Cubic LaCu7O12 from first principles

The starting structure is a calculated one from the Alexandria database (agm003701191).

How was it computed?
The geometry is from r2SCAN (VASP, 520 eV cutoff) under symmetry constraints. Values from PBEsol (VASP) and the machine-learned potential MACE-MPA-0 follow a separate relaxation.

Computing times, on virtual CPUs of a shared Intel Xeon server
Method | k-points | One run
r2SCAN (VASP) | 6×6×6 | 3.5 min on 16 CPUs
PBEsol (VASP) | 6×6×6 | 3.6 min on 2 CPUs
mBEEF (VASP) | 6×6×6 | 4.7 min on 6 CPUs
revTPSS (VASP) | 6×6×6 | 11 min on 6 CPUs
MACE-MPA-0 | n/a | under 1 s on 1 CPU
One run is the wall time to compute the 20-atom cell from scratch, at fixed geometry with those k-points, plus any analysis of its bands, orbitals and charges, which differs between methods.

The density of states is a broadened average over interpolated bands, and can be 20% or more from the value at the Fermi level itself.

What does the calculation predict?
Property | r2SCAN | PBEsol | MACE-MPA-0
Formation energy (eV/atom) | −1.045 | −0.943 | −1.007
Volume per atom (Å³) | 9.72 | 9.65 | 10.13
Bulk modulus (GPa) | n/a | n/a | 167
Density of states within 0.4 eV of E_F (states/eV per atom) | 0.39 | 0.47 | n/a

It has no band gap in r2SCAN, and the states at the Fermi level are mainly Cu d and O p.

What is known of its stability?
At 0 K, MACE-MPA-0 finds no imaginary vibration at the zone centre.

Where are the atoms?
The crystal is cubic (Im-3). Its primitive cell in fractional coordinates:
a, b, c = 6.321, 6.321, 6.321 Å; α, β, γ = 109.47°, 109.47°, 109.47°
O 0.1735 0.6876 0.8612
O 0.8265 0.3124 0.1388
O 0.8265 0.6876 0.5141
O 0.1735 0.3124 0.4859
O 0.3124 0.1388 0.8265
O 0.6876 0.8612 0.1735
O 0.3124 0.4859 0.1735
O 0.6876 0.5141 0.8265
O 0.4859 0.1735 0.3124
O 0.5141 0.8265 0.6876
O 0.1388 0.8265 0.3124
O 0.8612 0.1735 0.6876
Cu 0.5 0.5 0
Cu 0.5 0 0.5
Cu 0 0.5 0.5
Cu 0.5 0 0
Cu 0.5 0.5 0.5
Cu 0 0.5 0
Cu 0 0 0.5
La 0 0 0